Relaxed structures: ScGaN2

In ScGaN2, one Ga atom in 7 was replaced by Al, Cd or Pb. All runs used one cell of 28 atoms, in which the atoms and the lattice relaxed.

Al substituting for Ga in ScGaN2 (R-3m), 1 in 7, relaxed in PBE (VASP):
{"group": "R-3", "cell": {"a": 8.282, "c": 14.931}, "sites": [["Al", "3a", 0, 0, 0], ["Ga", "18f", 0.0493, 0.8092, 0.6664], ["N", "6c", 0, 0, 0.2538], ["N", "18f", 0.046, 0.8142, 0.9207], ["N", "18f", 0.0481, 0.8093, 0.4138], ["Sc", "3b", 0, 0, 0.5], ["Sc", "18f", 0.0467, 0.8089, 0.1674]]}

Cd substituting for Ga in ScGaN2 (R-3m), 1 in 7, spin-polarized, relaxed in PBE (VASP):
{"group": "R-3", "cell": {"a": 8.403, "c": 15.02}, "sites": [["Cd", "3a", 0, 0, 0], ["Ga", "18f", 0.0444, 0.2345, 0.6676], ["N", "6c", 0, 0, 0.2512], ["N", "18f", 0.0454, 0.2357, 0.4132], ["N", "18f", 0.0521, 0.255, 0.9159], ["Sc", "3b", 0, 0, 0.5], ["Sc", "18f", 0.0496, 0.2379, 0.1643]]}

Pb substituting for Ga in ScGaN2 (R-3m), 1 in 7, spin-polarized, relaxed in PBE (VASP):
{"group": "R-3", "cell": {"a": 8.443, "c": 15.21}, "sites": [["Ga", "18f", 0.043, 0.8123, 0.6674], ["N", "6c", 0, 0, 0.2517], ["N", "18f", 0.0443, 0.8094, 0.4129], ["N", "18f", 0.0523, 0.7953, 0.9144], ["Pb", "3a", 0, 0, 0], ["Sc", "3b", 0, 0, 0.5], ["Sc", "18f", 0.0514, 0.8107, 0.1672]]}
